Relaxed structures: MgCd2SSe2

In strained MgCd2SSe2, one S atom in 5 was replaced by P, As or Br. All runs used one cell of 30 atoms, in which the atoms and the lattice normal to the strained plane relaxed.

MgCd2SSe2 (Imm2), under -1.2% of biaxial strain in the (001) plane (on the ordered crystal's own axes), relaxed in PBE (VASP):
{"group": "Imm2", "cell": {"a": 4.209, "b": 12.644, "c": 6.128}, "sites": [["Cd", "4d", 0, 0.1607, 0.9911], ["Mg", "2b", 0, 0.5, 0.0184], ["S", "2a", 0, 0, 0.7334], ["Se", "4d", 0, 0.3391, 0.7577]]}

As substituting for S in MgCd2SSe2 (Imm2), under -1.2% of biaxial strain in the (001) plane (on the ordered crystal's own axes), 1 in 5, spin-polarized, relaxed in PBE (VASP):
30
Lattice="6.3222 6.3239 3.1154 6.3222 -6.3239 -3.1154 0 8.398 -6.1619" pbc="T T T"
Mg 6.322 2.237 -9.18
S 6.322 4.274 -7.79
Cd 4.283 4.19 -6.215
Cd 8.362 4.19 -6.215
Se 4.279 2.101 -4.559
Se 8.366 2.101 -4.559
Se 4.285 6.292 -4.564
Se 8.359 6.292 -4.564
Se 4.257 10.463 -4.591
Se 8.387 10.463 -4.591
Cd 2.028 2.129 -3.132
Cd 10.616 2.129 -3.132
Cd 1.983 6.335 -3.112
Cd 10.662 6.335 -3.112
Mg 6.322 -2.06 -2.987
Mg 6.322 2.101 -2.965
Mg 6.322 10.354 -3.019
Mg 6.322 6.257 -2.942
As 6.322 12.591 -1.723
S 6.322 0.01 -1.635
S 6.322 4.177 -1.611
S 6.322 8.329 -1.6
Se 2.03 0 -1.522
Se 10.615 0 -1.522
Se 2.042 4.212 -1.467
Se 10.602 4.212 -1.467
Cd 4.271 -0.024 -0.075
Cd 8.373 -0.024 -0.075
Cd 4.298 4.2 -0.021
Cd 8.347 4.2 -0.021

Br substituting for S in MgCd2SSe2 (Imm2), under -1.2% of biaxial strain in the (001) plane (on the ordered crystal's own axes), 1 in 5, relaxed in PBE (VASP):
30
Lattice="6.3222 6.3109 3.1371 6.3222 -6.3109 -3.1371 0 8.424 -6.2938" pbc="T T T"
S 6.322 4.231 -7.97
Cd 4.298 4.215 -6.358
Cd 8.347 4.215 -6.358
Se 4.315 6.328 -4.709
Se 8.329 6.328 -4.709
Se 4.267 10.517 -4.69
Se 8.378 10.517 -4.69
Se 4.305 2.172 -4.635
Se 8.339 2.172 -4.635
Mg 6.322 -6.116 -3.202
Cd 2.039 2.119 -3.214
Cd 10.606 2.119 -3.214
Mg 6.322 10.316 -3.182
Mg 6.322 6.288 -3.058
Mg 6.322 -2.072 -2.984
Mg 6.322 2.114 -2.996
Cd 2.335 6.312 -2.961
Cd 10.309 6.312 -2.961
Br 6.322 12.628 -1.76
S 6.322 0.023 -1.668
S 6.322 4.215 -1.681
S 6.322 8.376 -1.683
Se 2.062 0.001 -1.569
Se 10.582 0.001 -1.569
Se 2.02 4.157 -1.477
Se 10.624 4.157 -1.477
Cd 4.29 0.012 -0.072
Cd 8.354 0.012 -0.072
Cd 4.31 4.186 -0.067
Cd 8.334 4.186 -0.067
